Relaxed structures: C3H6N8

Hydrostatic pressure was applied to C3H6N8. The atoms and the lattice relaxed at each pressure.

C3H6N8 (P-1), relaxed in BEEF-vdW (VASP):
{"group": "P-1", "cell": {"a": 6.289, "b": 7.433, "c": 8.057, "alpha": 77.14, "beta": 69.14, "gamma": 66.94}, "sites": [["C", "2i", 0.0226, 0.1696, 0.7535], ["C", "2i", 0.2324, 0.2925, 0.2944], ["C", "2i", 0.3144, 0.2508, 0.5489], ["H", "2i", 0.1746, 0.2924, 0.06], ["H", "2i", 0.202, 0.9515, 0.0493], ["H", "2i", 0.2579, 0.7369, 0.6816], ["H", "2i", 0.2831, 0.8687, 0.2415], ["H", "2i", 0.4286, 0.3385, 0.0412], ["H", "2i", 0.4294, 0.5071, 0.7077], ["N", "2i", 0.0472, 0.2462, 0.4155], ["N", "2i", 0.105, 0.2215, 0.5738], ["N", "2i", 0.1815, 0.1656, 0.8297], ["N", "2i", 0.1943, 0.8578, 0.163], ["N", "2i", 0.2627, 0.3365, 0.118], ["N", "2i", 0.3748, 0.2178, 0.6958], ["N", "2i", 0.3969, 0.3014, 0.3684], ["N", "2i", 0.3982, 0.6468, 0.7291]]}

C3H6N8 (P-1), relaxed in r2SCAN+rVV10 (our DFT code):
{"group": "P-1", "cell": {"a": 6.124, "b": 6.95, "c": 7.866, "alpha": 78.15, "beta": 68.58, "gamma": 63.96}, "sites": [["C", "2i", 0.0261, 0.166, 0.7542], ["C", "2i", 0.2345, 0.2931, 0.2883], ["C", "2i", 0.3239, 0.2469, 0.5447], ["H", "2i", 0.175, 0.2923, 0.0488], ["H", "2i", 0.2033, 0.9552, 0.0419], ["H", "2i", 0.2376, 0.7451, 0.69], ["H", "2i", 0.2851, 0.8741, 0.241], ["H", "2i", 0.428, 0.4942, 0.7149], ["H", "2i", 0.4358, 0.3407, 0.0308], ["N", "2i", 0.0461, 0.2465, 0.413], ["N", "2i", 0.1097, 0.2176, 0.5718], ["N", "2i", 0.1909, 0.1597, 0.8298], ["N", "2i", 0.1954, 0.8599, 0.1604], ["N", "2i", 0.264, 0.3378, 0.1103], ["N", "2i", 0.3867, 0.6481, 0.7385], ["N", "2i", 0.3874, 0.2121, 0.6931], ["N", "2i", 0.4039, 0.3011, 0.3622]]}

C3H6N8 (P-1), at 0.5 GPa, relaxed in r2SCAN+rVV10 (our DFT code):
{"group": "P-1", "cell": {"a": 6.09, "b": 6.88, "c": 7.837, "alpha": 82.9, "beta": 68.38, "gamma": 63.95}, "sites": [["C", "2i", 0.1896, 0.8355, 0.7543], ["C", "2i", 0.4299, 0.2466, 0.4569], ["C", "2i", 0.4746, 0.2952, 0.7126], ["H", "2i", 0.0181, 0.7455, 0.3043], ["H", "2i", 0.0783, 0.4913, 0.286], ["H", "2i", 0.1615, 0.0454, 0.0396], ["H", "2i", 0.1637, 0.1241, 0.2399], ["H", "2i", 0.2238, 0.3473, 0.9712], ["H", "2i", 0.4642, 0.7063, 0.0472], ["N", "2i", 0.0341, 0.3548, 0.7413], ["N", "2i", 0.0586, 0.139, 0.1595], ["N", "2i", 0.289, 0.7532, 0.4131], ["N", "2i", 0.2954, 0.3031, 0.6396], ["N", "2i", 0.3249, 0.7835, 0.5712], ["N", "2i", 0.3497, 0.8422, 0.8292], ["N", "2i", 0.4002, 0.2116, 0.3085], ["N", "2i", 0.4009, 0.3415, 0.8907]]}

C3H6N8 (P-1), at 0.5 GPa, relaxed in HSE06+D3(BJ) (our DFT code):
{"group": "P-1", "cell": {"a": 6.086, "b": 7.024, "c": 7.847, "alpha": 77.67, "beta": 69.04, "gamma": 65.35}, "sites": [["C", "2i", 0.0219, 0.1681, 0.7554], ["C", "2i", 0.2351, 0.2918, 0.2891], ["C", "2i", 0.3212, 0.2489, 0.5468], ["H", "2i", 0.1763, 0.2905, 0.0491], ["H", "2i", 0.2057, 0.9568, 0.0414], ["H", "2i", 0.2405, 0.7385, 0.6864], ["H", "2i", 0.2931, 0.8707, 0.2386], ["H", "2i", 0.4271, 0.4947, 0.7147], ["H", "2i", 0.438, 0.3387, 0.0326], ["N", "2i", 0.0472, 0.2443, 0.4133], ["N", "2i", 0.1071, 0.2186, 0.5728], ["N", "2i", 0.186, 0.164, 0.8312], ["N", "2i", 0.1984, 0.8605, 0.1594], ["N", "2i", 0.2666, 0.335, 0.1107], ["N", "2i", 0.382, 0.2154, 0.6962], ["N", "2i", 0.389, 0.6455, 0.7348], ["N", "2i", 0.4037, 0.3013, 0.3641]]}

C3H6N8 (P-1), at 0.5 GPa, relaxed in LDA (SIESTA):
{"group": "P-1", "cell": {"a": 5.895, "b": 6.672, "c": 7.714, "alpha": 81.31, "beta": 68.1, "gamma": 64.86}, "sites": [["C", "2i", 0.0154, 0.1646, 0.7699], ["C", "2i", 0.237, 0.2937, 0.2946], ["C", "2i", 0.3347, 0.2412, 0.5529], ["H", "2i", 0.1729, 0.2926, 0.047], ["H", "2i", 0.2139, 0.975, 0.0237], ["H", "2i", 0.2162, 0.732, 0.6669], ["H", "2i", 0.3206, 0.8669, 0.2256], ["H", "2i", 0.4122, 0.4833, 0.7264], ["H", "2i", 0.4649, 0.3248, 0.0299], ["N", "2i", 0.0376, 0.2459, 0.4245], ["N", "2i", 0.1073, 0.213, 0.5829], ["N", "2i", 0.1921, 0.1588, 0.8447], ["N", "2i", 0.2134, 0.8648, 0.1414], ["N", "2i", 0.2674, 0.3435, 0.1144], ["N", "2i", 0.3596, 0.6558, 0.735], ["N", "2i", 0.399, 0.2075, 0.7058], ["N", "2i", 0.4173, 0.2987, 0.3689]]}

C3H6N8 (P-1), at 1 GPa, relaxed in r2SCAN+rVV10 (our DFT code):
{"group": "P-1", "cell": {"a": 6.056, "b": 6.8, "c": 7.808, "alpha": 82.34, "beta": 68.16, "gamma": 64.37}, "sites": [["C", "2i", 0.1866, 0.8382, 0.7543], ["C", "2i", 0.4316, 0.2461, 0.4582], ["C", "2i", 0.4784, 0.2969, 0.7131], ["H", "2i", 0.0197, 0.743, 0.2991], ["H", "2i", 0.0751, 0.4867, 0.2881], ["H", "2i", 0.1641, 0.0459, 0.0372], ["H", "2i", 0.1683, 0.1207, 0.239], ["H", "2i", 0.2258, 0.3552, 0.9727], ["H", "2i", 0.4591, 0.7048, 0.0462], ["N", "2i", 0.0346, 0.3591, 0.7435], ["N", "2i", 0.0624, 0.1372, 0.1584], ["N", "2i", 0.2843, 0.7534, 0.4135], ["N", "2i", 0.2974, 0.3049, 0.641], ["N", "2i", 0.3215, 0.7853, 0.5709], ["N", "2i", 0.3484, 0.8453, 0.8282], ["N", "2i", 0.4005, 0.2102, 0.3103], ["N", "2i", 0.4058, 0.3449, 0.891]]}

C3H6N8 (P-1), at 2 GPa, relaxed in BEEF-vdW (VASP):
{"group": "P-1", "cell": {"a": 6.13, "b": 7.142, "c": 7.916, "alpha": 78.43, "beta": 68.29, "gamma": 64.75}, "sites": [["C", "2i", 0.0221, 0.164, 0.7549], ["C", "2i", 0.2248, 0.2965, 0.2907], ["C", "2i", 0.3175, 0.2485, 0.5448], ["H", "2i", 0.1635, 0.2971, 0.0538], ["H", "2i", 0.2086, 0.9545, 0.0417], ["H", "2i", 0.2485, 0.7344, 0.6917], ["H", "2i", 0.29, 0.8759, 0.2375], ["H", "2i", 0.4183, 0.3511, 0.0333], ["H", "2i", 0.4392, 0.493, 0.7095], ["N", "2i", 0.0384, 0.2463, 0.4154], ["N", "2i", 0.1037, 0.217, 0.5729], ["N", "2i", 0.1877, 0.1592, 0.8291], ["N", "2i", 0.2005, 0.862, 0.1583], ["N", "2i", 0.2492, 0.3455, 0.1139], ["N", "2i", 0.3829, 0.2139, 0.6917], ["N", "2i", 0.3954, 0.3051, 0.363], ["N", "2i", 0.3972, 0.6405, 0.7373]]}

C3H6N8 (P-1), at 2 GPa, relaxed in r2SCAN+rVV10 (our DFT code):
{"group": "P-1", "cell": {"a": 5.995, "b": 6.695, "c": 7.772, "alpha": 81.7, "beta": 67.86, "gamma": 64.68}, "sites": [["C", "2i", 0.1834, 0.8404, 0.7554], ["C", "2i", 0.4319, 0.2455, 0.4595], ["C", "2i", 0.4818, 0.2988, 0.7131], ["H", "2i", 0.0232, 0.7421, 0.2936], ["H", "2i", 0.0759, 0.4826, 0.2885], ["H", "2i", 0.1692, 0.0448, 0.0337], ["H", "2i", 0.1742, 0.12, 0.2367], ["H", "2i", 0.2268, 0.362, 0.9735], ["H", "2i", 0.4546, 0.703, 0.0454], ["N", "2i", 0.0329, 0.3623, 0.7465], ["N", "2i", 0.0675, 0.1351, 0.156], ["N", "2i", 0.279, 0.7534, 0.415], ["N", "2i", 0.2979, 0.3064, 0.6425], ["N", "2i", 0.3182, 0.7868, 0.5713], ["N", "2i", 0.3479, 0.8479, 0.8279], ["N", "2i", 0.3991, 0.2091, 0.312], ["N", "2i", 0.4098, 0.3491, 0.8908]]}

C3H6N8 (P-1), at 2 GPa, relaxed in LDA (SIESTA):
{"group": "P-1", "cell": {"a": 5.846, "b": 6.581, "c": 7.679, "alpha": 81.48, "beta": 67.86, "gamma": 63.72}, "sites": [["C", "2i", 0.0146, 0.163, 0.7698], ["C", "2i", 0.23, 0.296, 0.2937], ["C", "2i", 0.3339, 0.2411, 0.5506], ["H", "2i", 0.1643, 0.2954, 0.0453], ["H", "2i", 0.2155, 0.734, 0.6717], ["H", "2i", 0.2175, 0.9743, 0.0209], ["H", "2i", 0.3223, 0.8687, 0.2261], ["H", "2i", 0.4176, 0.4784, 0.7269], ["H", "2i", 0.4556, 0.3316, 0.0283], ["N", "2i", 0.0318, 0.2456, 0.425], ["N", "2i", 0.1057, 0.2111, 0.5822], ["N", "2i", 0.194, 0.1567, 0.8435], ["N", "2i", 0.2163, 0.8653, 0.1407], ["N", "2i", 0.2565, 0.3487, 0.114], ["N", "2i", 0.362, 0.6541, 0.7392], ["N", "2i", 0.4003, 0.2072, 0.7032], ["N", "2i", 0.4132, 0.301, 0.3665]]}
